Relaxed structures: LaZnPO

In LaZnPO, every P atom was replaced by N or Sb. Each began in the structure of LaZnPO, and the atoms and the lattice relaxed within its symmetry.

LaZnNO (P4/nmm), unstable to distortion according to a learned potential, relaxed in PBE (VASP):
{"group": "P4/nmm", "origin": 2, "cell": {"a": 3.819, "c": 8.195}, "sites": [["La", "2c", 0.25, 0.25, 0.8377], ["N", "2c", 0.25, 0.25, 0.371], ["O", "2a", 0.25, 0.75, 0], ["Zn", "2b", 0.25, 0.75, 0.5]]}
